Relaxed structures: Mg5Hg3

One point defect at a time was put into Mg5Hg3: Mg vacancy (5-fold site); Hg-on-Mg antisite (5-fold site); Hg-on-Mg antisite (8-fold site). The perfect cell has 32 atoms. Its lattice was held, and the atoms relaxed.

A neutral Mg vacancy (5-fold site) in Mg5Hg3 (P63/mcm), 32-atom cell, relaxed in r2SCAN (VASP):
{"group": "Amm2", "cell": {"a": 11.609, "b": 14.309, "c": 8.261}, "sites": [["Hg", "2a", 0, 0, 0.6101], ["Hg", "2b", 0.5, 0, 0.6174], ["Hg", "4c", 0.2465, 0, 0.385], ["Hg", "4d", 0, 0.1787, 0.196], ["Hg", "4e", 0.5, 0.1916, 0.1924], ["Hg", "8f", 0.2509, 0.1927, 0.8075], ["Mg", "2b", 0.5, 0, 0.2619], ["Mg", "4c", 0.2527, 0, 0.7418], ["Mg", "4d", 0, 0.1331, 0.8657], ["Mg", "4e", 0.5, 0.1304, 0.8698], ["Mg", "8f", 0.1254, 0.1675, 0.5015], ["Mg", "8f", 0.2529, 0.1279, 0.1286], ["Mg", "8f", 0.3753, 0.1665, 0.5006]]}

A neutral Mg vacancy (5-fold site) in Mg5Hg3 (P63/mcm), 32-atom cell, relaxed in PBE (VASP):
{"group": "Amm2", "cell": {"a": 11.746, "b": 14.472, "c": 8.356}, "sites": [["Hg", "2a", 0, 0, 0.6087], ["Hg", "2b", 0.5, 0, 0.6143], ["Hg", "4c", 0.2468, 0, 0.3879], ["Hg", "4d", 0, 0.1763, 0.1955], ["Hg", "4e", 0.5, 0.1932, 0.1939], ["Hg", "8f", 0.2512, 0.194, 0.8064], ["Mg", "2b", 0.5, 0, 0.2547], ["Mg", "4c", 0.2541, 0, 0.7487], ["Mg", "4d", 0, 0.132, 0.8654], ["Mg", "4e", 0.5, 0.1267, 0.8736], ["Mg", "8f", 0.1253, 0.1679, 0.5017], ["Mg", "8f", 0.2539, 0.1243, 0.1254], ["Mg", "8f", 0.3753, 0.1665, 0.5006]]}

A neutral Hg-on-Mg antisite (5-fold site) in Mg5Hg3 (P63/mcm), 32-atom cell, relaxed in r2SCAN (VASP):
32
Lattice="7.1545 4.1306 0 -7.1545 4.1306 0 0 0 11.609" pbc="T T T"
Mg -2.445 4.118 0.03
Mg 2.333 4.104 0.03
Mg 5.236 5.201 1.35
Mg -0.043 6.084 1.35
Mg 1.777 1.038 1.518
Hg 4.326 2.51 1.488
Hg -0.051 3.165 1.482
Hg 2.704 6.653 1.482
Mg -2.43 4.11 2.937
Mg 2.333 4.12 2.937
Hg 6.35 3.679 3.639
Hg 2.825 1.643 4.396
Mg 0.01 2.186 4.434
Mg -5.267 3.065 4.434
Hg -0.082 5.071 4.423
Hg 4.34 5.674 4.423
Mg -2.428 4.103 5.852
Mg 2.329 4.126 5.852
Hg 4.378 2.54 7.235
Mg 1.837 1.073 7.294
Hg -0.053 3.135 7.328
Mg 5.241 5.184 7.325
Mg -0.055 6.097 7.325
Hg 2.677 6.667 7.328
Mg -2.447 4.122 8.742
Mg 2.335 4.1 8.742
Hg 2.677 1.558 10.184
Mg -0.058 2.119 10.214
Mg 5.22 3.026 10.156
Hg -0.058 5.064 10.168
Hg 4.346 5.698 10.168
Mg 1.795 7.17 10.214

A neutral Hg-on-Mg antisite (5-fold site) in Mg5Hg3 (P63/mcm), 32-atom cell, relaxed in PBE (VASP):
32
Lattice="7.2362 4.1778 0 -7.2362 4.1778 0 0 0 11.7456" pbc="T T T"
Mg -2.474 4.157 0.03
Mg 2.352 4.154 0.03
Mg 5.312 5.245 1.35
Mg -0.049 6.175 1.35
Mg 1.744 1.02 1.535
Hg 4.354 2.526 1.489
Hg -0.052 3.21 1.499
Hg 2.743 6.725 1.499
Mg -2.452 4.162 2.973
Mg 2.367 4.17 2.973
Hg 6.471 3.749 3.65
Hg 2.846 1.656 4.445
Mg 0.01 2.225 4.504
Mg -5.315 3.093 4.504
Hg -0.08 5.142 4.482
Hg 4.402 5.734 4.482
Mg -2.455 4.157 5.923
Mg 2.362 4.17 5.923
Hg 4.402 2.554 7.332
Mg 1.805 1.055 7.397
Hg -0.055 3.199 7.423
Mg 5.355 5.21 7.408
Mg -0.057 6.23 7.408
Hg 2.732 6.727 7.423
Mg 2.362 4.144 8.846
Mg -2.478 4.171 8.846
Hg 2.722 1.584 10.312
Mg -0.062 2.09 10.328
Mg 5.32 3.084 10.278
Hg -0.06 5.1 10.281
Hg 4.376 5.773 10.281
Mg 1.768 7.276 10.328
